Cubic ZnAg2Sn from first principles

This crystal was built from LiAg2Sn (Fm-3m) by replacing Li by Zn.

Structure relaxed by PBEsol in the program GPAW. Relaxed separately: the machine-learned potential PET-MAD-S 1.6.

Computing times, on virtual CPUs of a shared server
Method | k-points | One run
PBEsol (GPAW) | 10×10×10 | 66 s on 2 CPUs
PET-MAD-S 1.6 | n/a | under 1 s on 1 CPU
One run is the wall time to compute the 4-atom cell from scratch, at fixed geometry with those k-points, plus any analysis of its bands, orbitals and charges, which differs between methods.

A machine-learned potential finds that this structure, once disturbed, distorts and gains at least 72 meV per atom. The density of states is a broadened average over interpolated bands, and can be 20% or more from the value at the Fermi level itself. The Fermi velocity is from interpolated bands, which at times puts it 10 to 20% too low.

The crystal is cubic (Fm-3m). Its primitive cell in JSON:
{"lattice_angstrom": [[0.0, 3.3146, 3.3146], [3.3146, 0.0, 3.3146], [3.3146, 3.3146, 0.0]], "species": ["Zn", "Ag", "Ag", "Sn"], "fractional": [[0.0, 0.0, 0.0], [0.75, 0.75, 0.75], [0.25, 0.25, 0.25], [0.5, 0.5, 0.5]]}

At 0 K, PBEsol finds it unstable against strain. In PBEsol it is unstable against its elements.

Property | PBEsol | PET-MAD-S 1.6
Formation energy (eV/atom) | 0.090 | 0.144
Volume per atom (Å³) | 18.21 | 18.78
Density of states at E_F (states/eV per atom) | 0.34 | n/a
Highest phonon at Γ (cm⁻¹) | 119 | 112
Mean Fermi velocity (10⁵ m/s) | 10.7 | n/a

It has no band gap in PBEsol.